Relaxed structures: Mg4S3Te

A uniaxial stress strained Mg4S3Te along [010]. Positive strain is tensile. Indices refer to the conventional cell of the ordered crystal (Pm). The atoms and the rest of the lattice relaxed, so that the only stress is the imposed one.

Mg4S3Te (Pm), +0.75% uniaxial strain along [010], relaxed in r2SCAN:
{"group": "Pm", "cell": {"a": 9.696, "b": 4.205, "c": 9.87, "beta": 93.64}, "sites": [["Mg", "1a", 0.085, 0, 0.8901], ["Mg", "1a", 0.1638, 0, 0.3547], ["Mg", "1a", 0.5781, 0, 0.4174], ["Mg", "1a", 0.6431, 0, 0.8052], ["Mg", "1b", 0.326, 0.5, 0.6605], ["Mg", "1b", 0.4588, 0.5, 0.078], ["Mg", "1b", 0.8396, 0.5, 0.1994], ["Mg", "1b", 0.9062, 0.5, 0.5848], ["S", "1a", 0.3566, 0, 0.5308], ["S", "1a", 0.77, 0, 0.5978], ["S", "1b", 0.0291, 0.5, 0.3743], ["S", "1b", 0.0998, 0.5, 0.7595], ["S", "1b", 0.5173, 0.5, 0.8372], ["S", "1b", 0.6106, 0.5, 0.2902], ["Te", "1a", 0.282, 0, 0.1058], ["Te", "1a", 0.8418, 0, 0.0223]]}

Mg4S3Te (Pm), +0.75% uniaxial strain along [010], relaxed in PBEsol:
{"group": "Pm", "cell": {"a": 9.63, "b": 4.203, "c": 9.843, "beta": 93.81}, "sites": [["Mg", "1a", 0.0836, 0, 0.8908], ["Mg", "1a", 0.1651, 0, 0.3543], ["Mg", "1a", 0.5775, 0, 0.4164], ["Mg", "1a", 0.641, 0, 0.8026], ["Mg", "1b", 0.3238, 0.5, 0.66], ["Mg", "1b", 0.4616, 0.5, 0.0775], ["Mg", "1b", 0.8412, 0.5, 0.1999], ["Mg", "1b", 0.9054, 0.5, 0.5843], ["S", "1a", 0.3573, 0, 0.5324], ["S", "1a", 0.7705, 0, 0.597], ["S", "1b", 0.0316, 0.5, 0.3754], ["S", "1b", 0.0983, 0.5, 0.761], ["S", "1b", 0.5168, 0.5, 0.8364], ["S", "1b", 0.6116, 0.5, 0.2914], ["Te", "1a", 0.2837, 0, 0.1059], ["Te", "1a", 0.8393, 0, 0.0226]]}

Mg4S3Te (Pm), +1.5% uniaxial strain along [010], relaxed in r2SCAN:
{"group": "Pm", "cell": {"a": 9.666, "b": 4.236, "c": 9.843, "beta": 93.56}, "sites": [["Mg", "1a", 0.0845, 0, 0.8897], ["Mg", "1a", 0.1637, 0, 0.3546], ["Mg", "1a", 0.578, 0, 0.4172], ["Mg", "1a", 0.6427, 0, 0.8047], ["Mg", "1b", 0.3257, 0.5, 0.6602], ["Mg", "1b", 0.459, 0.5, 0.0779], ["Mg", "1b", 0.8396, 0.5, 0.1994], ["Mg", "1b", 0.9059, 0.5, 0.5846], ["S", "1a", 0.3562, 0, 0.5318], ["S", "1a", 0.771, 0, 0.5973], ["S", "1b", 0.0301, 0.5, 0.374], ["S", "1b", 0.0992, 0.5, 0.7605], ["S", "1b", 0.5183, 0.5, 0.8365], ["S", "1b", 0.6101, 0.5, 0.2913], ["Te", "1a", 0.2831, 0, 0.1052], ["Te", "1a", 0.841, 0, 0.0233]]}

Mg4S3Te (Pm), +1.5% uniaxial strain along [010], relaxed in PBEsol:
{"group": "Pm", "cell": {"a": 9.597, "b": 4.235, "c": 9.815, "beta": 93.75}, "sites": [["Mg", "1a", 0.083, 0, 0.8904], ["Mg", "1a", 0.165, 0, 0.3541], ["Mg", "1a", 0.5773, 0, 0.4162], ["Mg", "1a", 0.6404, 0, 0.802], ["Mg", "1b", 0.3234, 0.5, 0.6597], ["Mg", "1b", 0.462, 0.5, 0.0773], ["Mg", "1b", 0.8412, 0.5, 0.2], ["Mg", "1b", 0.9051, 0.5, 0.584], ["S", "1a", 0.3568, 0, 0.5335], ["S", "1a", 0.7716, 0, 0.5965], ["S", "1b", 0.0328, 0.5, 0.3751], ["S", "1b", 0.0975, 0.5, 0.7621], ["S", "1b", 0.5179, 0.5, 0.8355], ["S", "1b", 0.611, 0.5, 0.2926], ["Te", "1a", 0.2848, 0, 0.1052], ["Te", "1a", 0.8382, 0, 0.0238]]}

Mg4S3Te (Pm), +2.25% uniaxial strain along [010], relaxed in r2SCAN:
{"group": "Pm", "cell": {"a": 9.636, "b": 4.268, "c": 9.816, "beta": 93.48}, "sites": [["Mg", "1a", 0.084, 0, 0.8892], ["Mg", "1a", 0.1635, 0, 0.3544], ["Mg", "1a", 0.5779, 0, 0.417], ["Mg", "1a", 0.6422, 0, 0.8043], ["Mg", "1b", 0.3255, 0.5, 0.66], ["Mg", "1b", 0.4591, 0.5, 0.0777], ["Mg", "1b", 0.8395, 0.5, 0.1995], ["Mg", "1b", 0.9056, 0.5, 0.5844], ["S", "1a", 0.3557, 0, 0.5328], ["S", "1a", 0.7721, 0, 0.5968], ["S", "1b", 0.0312, 0.5, 0.3736], ["S", "1b", 0.0986, 0.5, 0.7615], ["S", "1b", 0.5194, 0.5, 0.8357], ["S", "1b", 0.6095, 0.5, 0.2924], ["Te", "1a", 0.2841, 0, 0.1045], ["Te", "1a", 0.8402, 0, 0.0244]]}

Mg4S3Te (Pm), +2.25% uniaxial strain along [010], relaxed in PBEsol:
{"group": "Pm", "cell": {"a": 9.564, "b": 4.266, "c": 9.786, "beta": 93.68}, "sites": [["Mg", "1a", 0.0824, 0, 0.89], ["Mg", "1a", 0.1648, 0, 0.3538], ["Mg", "1a", 0.5772, 0, 0.4159], ["Mg", "1a", 0.6398, 0, 0.8014], ["Mg", "1b", 0.3229, 0.5, 0.6595], ["Mg", "1b", 0.4623, 0.5, 0.077], ["Mg", "1b", 0.8412, 0.5, 0.2001], ["Mg", "1b", 0.9047, 0.5, 0.5838], ["S", "1a", 0.3564, 0, 0.5346], ["S", "1a", 0.7728, 0, 0.5959], ["S", "1b", 0.0341, 0.5, 0.3748], ["S", "1b", 0.0968, 0.5, 0.7633], ["S", "1b", 0.519, 0.5, 0.8346], ["S", "1b", 0.6105, 0.5, 0.2938], ["Te", "1a", 0.286, 0, 0.1045], ["Te", "1a", 0.8372, 0, 0.025]]}

Mg4S3Te (Pm), +2.25% uniaxial strain along [010], other dimensions held, relaxed in r2SCAN:
{"group": "Pm", "cell": {"a": 9.724, "b": 4.268, "c": 9.894, "beta": 93.71}, "sites": [["Mg", "1a", 0.0846, 0, 0.8893], ["Mg", "1a", 0.1632, 0, 0.3546], ["Mg", "1a", 0.5781, 0, 0.4172], ["Mg", "1a", 0.643, 0, 0.8052], ["Mg", "1b", 0.3262, 0.5, 0.6603], ["Mg", "1b", 0.4578, 0.5, 0.0779], ["Mg", "1b", 0.8389, 0.5, 0.199], ["Mg", "1b", 0.9061, 0.5, 0.5844], ["S", "1a", 0.3562, 0, 0.5316], ["S", "1a", 0.771, 0, 0.5977], ["S", "1b", 0.0296, 0.5, 0.3738], ["S", "1b", 0.0997, 0.5, 0.7603], ["S", "1b", 0.5188, 0.5, 0.8369], ["S", "1b", 0.61, 0.5, 0.2909], ["Te", "1a", 0.283, 0, 0.1053], ["Te", "1a", 0.842, 0, 0.0235]]}

Mg4S3Te (Pm), +2.25% uniaxial strain along [010], other dimensions held, relaxed in PBEsol:
{"group": "Pm", "cell": {"a": 9.663, "b": 4.266, "c": 9.87, "beta": 93.88}, "sites": [["Mg", "1a", 0.0835, 0, 0.8897], ["Mg", "1a", 0.1642, 0, 0.3544], ["Mg", "1a", 0.5775, 0, 0.4162], ["Mg", "1a", 0.641, 0, 0.803], ["Mg", "1b", 0.3243, 0.5, 0.6598], ["Mg", "1b", 0.4602, 0.5, 0.0774], ["Mg", "1b", 0.8403, 0.5, 0.1994], ["Mg", "1b", 0.9052, 0.5, 0.5839], ["S", "1a", 0.3568, 0, 0.5331], ["S", "1a", 0.7714, 0, 0.5971], ["S", "1b", 0.0319, 0.5, 0.3749], ["S", "1b", 0.0984, 0.5, 0.7615], ["S", "1b", 0.5184, 0.5, 0.8362], ["S", "1b", 0.6109, 0.5, 0.292], ["Te", "1a", 0.2844, 0, 0.1055], ["Te", "1a", 0.8398, 0, 0.0239]]}
